Relaxed structures: MgSc2O

Superlattices of MgSc2O and CdSc2O were built with (0001) interfaces. Each has n planes of Mg and then n of Cd, and n was varied. Indices refer to the conventional cell of the ordered crystal (R-3m). Each stands free: its atoms and lattice relaxed, so the two kinds of layer share one in-plane lattice. The two pure crystals are given unstrained, in the same structure.

MgSc2O (R-3m), relaxed in PBEsol:
{"group": "R-3m", "cell": {"a": 3.206, "c": 22.723}, "sites": [["Mg", "3a", 0, 0, 0], ["O", "3b", 0, 0, 0.5], ["Sc", "6c", 0, 0, 0.2189]]}

MgSc2O (R-3m), relaxed in HISS:
{"group": "R-3m", "cell": {"a": 3.227, "c": 22.808}, "sites": [["Mg", "3a", 0, 0, 0], ["O", "3b", 0, 0, 0.5], ["Sc", "6c", 0, 0, 0.2197]]}

MgSc2O (R-3m), relaxed in HSE06:
{"group": "R-3m", "cell": {"a": 3.231, "c": 22.82}, "sites": [["Mg", "3a", 0, 0, 0], ["O", "3b", 0, 0, 0.5], ["Sc", "6c", 0, 0, 0.2193]]}

MgCdSc4O2 (R-3m), 1 + 1 superlattice, relaxed in PBEsol:
{"group": "R-3m", "cell": {"a": 3.206, "c": 44.472}, "sites": [["Cd", "3a", 0, 0, 0], ["Mg", "3b", 0, 0, 0.5], ["O", "6c", 0, 0, 0.252], ["Sc", "6c", 0, 0, 0.1084], ["Sc", "6c", 0, 0, 0.3881]]}

MgCdSc4O2 (R-3m), 1 + 1 superlattice, relaxed in HISS:
{"group": "R-3m", "cell": {"a": 3.229, "c": 44.733}, "sites": [["Cd", "3a", 0, 0, 0], ["Mg", "3b", 0, 0, 0.5], ["O", "6c", 0, 0, 0.2523], ["Sc", "6c", 0, 0, 0.1092], ["Sc", "6c", 0, 0, 0.3882]]}

MgCdSc4O2 (R-3m), 1 + 1 superlattice, relaxed in HSE06:
{"group": "R-3m", "cell": {"a": 3.233, "c": 44.811}, "sites": [["Cd", "3a", 0, 0, 0], ["Mg", "3b", 0, 0, 0.5], ["O", "6c", 0, 0, 0.2521], ["Sc", "6c", 0, 0, 0.109], ["Sc", "6c", 0, 0, 0.3884]]}

MgCdSc4O2 (R-3m), 2 + 2 superlattice, relaxed in r2SCAN:
{"group": "R-3m", "cell": {"a": 3.233, "c": 89.723}, "sites": [["Cd", "6c", 0, 0, 0.1258], ["Mg", "6c", 0, 0, 0.3758], ["O", "3a", 0, 0, 0], ["O", "3b", 0, 0, 0.5], ["O", "6c", 0, 0, 0.2481], ["Sc", "6c", 0, 0, 0.0715], ["Sc", "6c", 0, 0, 0.1802], ["Sc", "6c", 0, 0, 0.3199], ["Sc", "6c", 0, 0, 0.4318]]}

MgCdSc4O2 (R-3m), 2 + 2 superlattice, relaxed in PBEsol:
{"group": "R-3m", "cell": {"a": 3.207, "c": 88.948}, "sites": [["Cd", "6c", 0, 0, 0.3741], ["Mg", "6c", 0, 0, 0.1241], ["O", "3a", 0, 0, 0], ["O", "3b", 0, 0, 0.5], ["O", "6c", 0, 0, 0.2519], ["Sc", "6c", 0, 0, 0.0682], ["Sc", "6c", 0, 0, 0.18], ["Sc", "6c", 0, 0, 0.3199], ["Sc", "6c", 0, 0, 0.4283]]}

CdSc2O (R-3m), relaxed in PBEsol:
{"group": "R-3m", "cell": {"a": 3.208, "c": 21.757}, "sites": [["Cd", "3a", 0, 0, 0], ["O", "3b", 0, 0, 0.5], ["Sc", "6c", 0, 0, 0.2216]]}

CdSc2O (R-3m), relaxed in HISS:
{"group": "R-3m", "cell": {"a": 3.234, "c": 21.957}, "sites": [["Cd", "3a", 0, 0, 0], ["O", "3b", 0, 0, 0.5], ["Sc", "6c", 0, 0, 0.222]]}

CdSc2O (R-3m), relaxed in HSE06:
{"group": "R-3m", "cell": {"a": 3.238, "c": 22.017}, "sites": [["Cd", "3a", 0, 0, 0], ["O", "3b", 0, 0, 0.5], ["Sc", "6c", 0, 0, 0.2215]]}
